Relaxed structures: CuZnCr4O8

Biaxial strain was applied to CuZnCr4O8 in the (100) plane. Positive strain is tensile. Indices refer to the conventional cell of the ordered crystal (I-4m2). On the cubic axes of the simpler crystal in which Cu and Zn aren't told apart, (100) is of the type {110}. The atoms and the rest of the lattice relaxed, so that the only stress is the imposed one.

CuZnCr4O8 (I-4m2), +1.2% biaxial strain in the (100) plane, spin-polarized, relaxed in PBEsol (Quantum ESPRESSO) (doubtful):
{"group": "Imm2", "cell": {"a": 5.837, "b": 5.974, "c": 8.122}, "sites": [["Cr", "4c", 0.2481, 0.5, 0.6268], ["Cr", "4d", 0, 0.2523, 0.8731], ["Cu", "2a", 0, 0, 0.5054], ["O", "4c", 0.2201, 0.5, 0.8678], ["O", "4c", 0.2227, 0, 0.8831], ["O", "4d", 0, 0.2222, 0.1167], ["O", "4d", 0, 0.2815, 0.6314], ["Zn", "2b", 0, 0.5, 0.247]]}

CuZnCr4O8 (I-4m2), +2.4% biaxial strain in the (100) plane, spin-polarized, relaxed in PBEsol (Quantum ESPRESSO) (doubtful):
{"group": "Imm2", "cell": {"a": 5.769, "b": 6.045, "c": 8.218}, "sites": [["Cr", "4c", 0.2484, 0.5, 0.3735], ["Cr", "4d", 0, 0.2525, 0.1267], ["Cu", "2a", 0, 0, 0.4903], ["O", "4c", 0.2219, 0.5, 0.1345], ["O", "4c", 0.2238, 0, 0.1156], ["O", "4d", 0, 0.2231, 0.885], ["O", "4d", 0, 0.2812, 0.3666], ["Zn", "2b", 0, 0.5, 0.7555]]}

CuZnCr4O8 (I-4m2), +3.6% biaxial strain in the (100) plane, spin-polarized, relaxed in PBEsol (Quantum ESPRESSO) (doubtful):
{"group": "Imm2", "cell": {"a": 5.694, "b": 6.116, "c": 8.314}, "sites": [["Cr", "4c", 0.2485, 0.5, 0.3737], ["Cr", "4d", 0, 0.2526, 0.1266], ["Cu", "2a", 0, 0, 0.488], ["O", "4c", 0.2236, 0.5, 0.1366], ["O", "4c", 0.225, 0, 0.1143], ["O", "4d", 0, 0.2241, 0.8868], ["O", "4d", 0, 0.2801, 0.3641], ["Zn", "2b", 0, 0.5, 0.7579]]}

CuZnCr4O8 (I-4m2), +3.6% biaxial strain in the (100) plane, other dimensions held, spin-polarized, relaxed in PBEsol (Quantum ESPRESSO) (doubtful):
{"group": "Imm2", "cell": {"a": 5.903, "b": 6.116, "c": 8.314}, "sites": [["Cr", "4c", 0.248, 0.5, 0.3737], ["Cr", "4d", 0, 0.2527, 0.1265], ["Cu", "2a", 0, 0, 0.4938], ["O", "4c", 0.2185, 0.5, 0.1351], ["O", "4c", 0.2217, 0, 0.1152], ["O", "4d", 0, 0.221, 0.8853], ["O", "4d", 0, 0.2837, 0.3657], ["Zn", "2b", 0, 0.5, 0.7533]]}
